Relaxed structures: TiNi3SiGe

Hydrostatic pressure was applied to TiNi3SiGe. The atoms and the lattice relaxed at each pressure.

TiNi3SiGe (P-6m2), unstable to distortion according to a learned potential, relaxed in vdW-DF2 (VASP):
{"group": "P-6m2", "cell": {"a": 4.291, "c": 5.194}, "sites": [["Ge", "1c", "1/3", "2/3", 0], ["Ni", "1d", "1/3", "2/3", 0.5], ["Ni", "2i", "2/3", "1/3", 0.2551], ["Si", "1b", 0, 0, 0.5], ["Ti", "1a", 0, 0, 0]]}

TiNi3SiGe (P-6m2), at 2 GPa, relaxed in r2SCAN (VASP):
{"group": "P-6m2", "cell": {"a": 4.133, "c": 4.988}, "sites": [["Ge", "1c", "1/3", "2/3", 0], ["Ni", "1d", "1/3", "2/3", 0.5], ["Ni", "2i", "2/3", "1/3", 0.2557], ["Si", "1b", 0, 0, 0.5], ["Ti", "1a", 0, 0, 0]]}

TiNi3SiGe (P-6m2), at 2 GPa, relaxed in PBEsol (VASP):
{"group": "P-6m2", "cell": {"a": 4.111, "c": 4.976}, "sites": [["Ge", "1c", "1/3", "2/3", 0], ["Ni", "1d", "1/3", "2/3", 0.5], ["Ni", "2i", "2/3", "1/3", 0.2548], ["Si", "1b", 0, 0, 0.5], ["Ti", "1a", 0, 0, 0]]}

TiNi3SiGe (P-6m2), at 2 GPa, relaxed in vdW-DF2 (VASP):
{"group": "P-6m2", "cell": {"a": 4.269, "c": 5.166}, "sites": [["Ge", "1c", "1/3", "2/3", 0], ["Ni", "1d", "1/3", "2/3", 0.5], ["Ni", "2i", "2/3", "1/3", 0.2552], ["Si", "1b", 0, 0, 0.5], ["Ti", "1a", 0, 0, 0]]}

TiNi3SiGe (P-6m2), at 4 GPa, relaxed in r2SCAN (VASP):
{"group": "P-6m2", "cell": {"a": 4.118, "c": 4.969}, "sites": [["Ge", "1c", "1/3", "2/3", 0], ["Ni", "1d", "1/3", "2/3", 0.5], ["Ni", "2i", "2/3", "1/3", 0.2557], ["Si", "1b", 0, 0, 0.5], ["Ti", "1a", 0, 0, 0]]}

TiNi3SiGe (P-6m2), at 4 GPa, relaxed in PBEsol (VASP):
{"group": "P-6m2", "cell": {"a": 4.097, "c": 4.957}, "sites": [["Ge", "1c", "1/3", "2/3", 0], ["Ni", "1d", "1/3", "2/3", 0.5], ["Ni", "2i", "2/3", "1/3", 0.2548], ["Si", "1b", 0, 0, 0.5], ["Ti", "1a", 0, 0, 0]]}

TiNi3SiGe (P-6m2), at 4 GPa, relaxed in vdW-DF2 (VASP):
{"group": "P-6m2", "cell": {"a": 4.248, "c": 5.139}, "sites": [["Ge", "1c", "1/3", "2/3", 0], ["Ni", "1d", "1/3", "2/3", 0.5], ["Ni", "2i", "2/3", "1/3", 0.2553], ["Si", "1b", 0, 0, 0.5], ["Ti", "1a", 0, 0, 0]]}

TiNi3SiGe (P-6m2), at 6 GPa, relaxed in r2SCAN (VASP):
{"group": "P-6m2", "cell": {"a": 4.104, "c": 4.951}, "sites": [["Ge", "1c", "1/3", "2/3", 0], ["Ni", "1d", "1/3", "2/3", 0.5], ["Ni", "2i", "2/3", "1/3", 0.2557], ["Si", "1b", 0, 0, 0.5], ["Ti", "1a", 0, 0, 0]]}

TiNi3SiGe (P-6m2), at 6 GPa, relaxed in PBEsol (VASP):
{"group": "P-6m2", "cell": {"a": 4.084, "c": 4.939}, "sites": [["Ge", "1c", "1/3", "2/3", 0], ["Ni", "1d", "1/3", "2/3", 0.5], ["Ni", "2i", "2/3", "1/3", 0.2548], ["Si", "1b", 0, 0, 0.5], ["Ti", "1a", 0, 0, 0]]}

TiNi3SiGe (P-6m2), at 6 GPa, relaxed in vdW-DF2 (VASP):
{"group": "P-6m2", "cell": {"a": 4.229, "c": 5.114}, "sites": [["Ge", "1c", "1/3", "2/3", 0], ["Ni", "1d", "1/3", "2/3", 0.5], ["Ni", "2i", "2/3", "1/3", 0.2554], ["Si", "1b", 0, 0, 0.5], ["Ti", "1a", 0, 0, 0]]}
